Trigonal Cu2OS from first principles

Cu2OS was derived from Co2OS (R-3m; itself made from MnO by substitution) by replacing Co by Cu.

The geometry is from PBE (VASP, 520 eV cutoff) under symmetry constraints. Values from the machine-learned potential PET-OMat-S follow a separate relaxation.

Computing times, on virtual CPUs of a shared server
Method | k-points | One run
PBE (VASP) | 13×13×13 | 1.9 min on 1 CPU
SCAN (VASP) | 13×13×13 | 3.1 min on 4 CPUs
PET-OMat-S | n/a | under 1 s on 1 CPU
One run is the wall time to compute the 4-atom cell from scratch, at fixed geometry with those k-points, plus any analysis of its bands, orbitals and charges, which differs between methods.

A machine-learned potential finds that this structure, once disturbed, distorts and gains at least 102 meV per atom. The density of states is a broadened average over interpolated bands, and can be 20% or more from the value at the Fermi level itself. The formation energy's elemental references include the S8 molecule. The Fermi velocity is from interpolated bands, which at times puts it 10 to 20% too low.

Trigonal, R-3m (No. 166, hexagonal axes), with a = 3.189 Å, c = 16.176 Å
O 3b (0, 0, 1/2)
S 3a (0, 0, 0)
Cu 6c (0, 0, 0.2398)

Property | Method and value
Formation energy (eV/atom) | PBE gives −0.223
Volume per atom (Å³) | PBE gives 11.87, PET-OMat-S gives 11.76
Bulk modulus (GPa) | PET-OMat-S gives 132
Density of states at E_F (states/eV per atom) | PBE gives 0.53
Mean Fermi velocity (10⁵ m/s) | PBE gives 4.7

It has no band gap in PBE, and the states at the Fermi level are mainly Cu d and S p.

At 0 K, PET-OMat-S finds it unstable, with imaginary vibration at the zone centre (down to 156i cm⁻¹).